Relaxed structures: Cu2SiTe4

In Cu2SiTe4, one Cu atom in 8 was replaced by Al or Ag. All runs used one cell of 28 atoms, in which the atoms and the lattice relaxed.

Al substituting for Cu in Cu2SiTe4 (P-42m), 1 in 8, relaxed in r2SCAN:
{"group": "I222", "cell": {"a": 11.011, "b": 11.779, "c": 12.13}, "sites": [["Al", "2a", 0, 0, 0], ["Cu", "2b", 0, 0.5, 0.5], ["Cu", "2c", 0, 0, 0.5], ["Cu", "2d", 0, 0.5, 0], ["Cu", "8k", 0.0039, 0.2484, 0.7508], ["Si", "8k", 0.2485, 0.2483, 0.4988], ["Te", "8k", 0.1251, 0.3752, 0.3725], ["Te", "8k", 0.1297, 0.3791, 0.8735], ["Te", "8k", 0.1309, 0.1198, 0.6283], ["Te", "8k", 0.1371, 0.1207, 0.1331]]}

Al substituting for Cu in Cu2SiTe4 (P-42m), 1 in 8, relaxed in PBEsol:
{"group": "I222", "cell": {"a": 10.903, "b": 11.577, "c": 11.941}, "sites": [["Al", "2a", 0, 0, 0], ["Cu", "2b", 0, 0.5, 0.5], ["Cu", "2c", 0, 0, 0.5], ["Cu", "2d", 0, 0.5, 0], ["Cu", "8k", 0.0036, 0.2476, 0.7517], ["Si", "8k", 0.2481, 0.2479, 0.4992], ["Te", "8k", 0.1257, 0.3775, 0.3698], ["Te", "8k", 0.1309, 0.382, 0.8706], ["Te", "8k", 0.1322, 0.1161, 0.6317], ["Te", "8k", 0.1399, 0.1182, 0.1369]]}

Al substituting for Cu in Cu2SiTe4 (P-42m), 1 in 8, relaxed in HSE06 (doubtful: the cells may differ in a second way, such as a distortion that only some of them made, so their differences needn't come from the stated change):
{"group": "I222", "cell": {"a": 10.824, "b": 11.516, "c": 12.651}, "sites": [["Al", "2a", 0, 0, 0], ["Cu", "2b", 0, 0.5, 0.5], ["Cu", "2c", 0, 0, 0.5], ["Cu", "2d", 0, 0.5, 0], ["Cu", "8k", 0.0083, 0.2489, 0.7577], ["Si", "8k", 0.2448, 0.2443, 0.498], ["Te", "8k", 0.1192, 0.3698, 0.3748], ["Te", "8k", 0.1298, 0.1179, 0.6281], ["Te", "8k", 0.1389, 0.387, 0.8752], ["Te", "8k", 0.1393, 0.1226, 0.1263]]}

Ag substituting for Cu in Cu2SiTe4 (P-42m), 1 in 8, relaxed in r2SCAN:
{"group": "I222", "cell": {"a": 10.996, "b": 11.78, "c": 12.159}, "sites": [["Ag", "2a", 0, 0, 0], ["Cu", "2b", 0, 0.5, 0.5], ["Cu", "2c", 0, 0, 0.5], ["Cu", "2d", 0, 0.5, 0], ["Cu", "8k", 0.0017, 0.2504, 0.7501], ["Si", "8k", 0.2466, 0.4971, 0.2494], ["Te", "8k", 0.1262, 0.1258, 0.3738], ["Te", "8k", 0.1263, 0.3701, 0.121], ["Te", "8k", 0.1293, 0.3725, 0.6223], ["Te", "8k", 0.1429, 0.1393, 0.8741]]}

Ag substituting for Cu in Cu2SiTe4 (P-42m), 1 in 8, relaxed in PBEsol:
{"group": "I222", "cell": {"a": 10.985, "b": 11.531, "c": 11.839}, "sites": [["Ag", "2a", 0, 0, 0], ["Cu", "2b", 0, 0.5, 0.5], ["Cu", "2c", 0, 0, 0.5], ["Cu", "2d", 0, 0.5, 0], ["Cu", "8k", 0.0024, 0.2497, 0.754], ["Si", "8k", 0.2469, 0.4959, 0.2511], ["Te", "8k", 0.1261, 0.1281, 0.3746], ["Te", "8k", 0.1294, 0.3685, 0.62], ["Te", "8k", 0.1301, 0.3665, 0.1163], ["Te", "8k", 0.1471, 0.1445, 0.8821]]}
